Relaxed structures: Si

In pure Si, every Si atom was replaced by Ge or Sn. Each began in the structure of Si, and the atoms and the lattice relaxed within its symmetry.

Si (Fd-3m), relaxed in WC (GPAW):
{"group": "Fd-3m", "origin": 2, "cell": {"a": 5.438}, "sites": [["Si", "8b", 0.125, 0.125, 0.625]]}

Ge (Fd-3m), relaxed in PBE (VASP):
{"group": "Fd-3m", "origin": 2, "cell": {"a": 5.759}, "sites": [["Ge", "8b", 0.125, 0.125, 0.625]]}

Ge (Fd-3m), relaxed in WC (GPAW):
{"group": "Fd-3m", "origin": 2, "cell": {"a": 5.689}, "sites": [["Ge", "8b", 0.125, 0.125, 0.625]]}

Sn (Fd-3m), relaxed in WC (GPAW):
{"group": "Fd-3m", "origin": 2, "cell": {"a": 6.524}, "sites": [["Sn", "8b", 0.125, 0.125, 0.625]]}
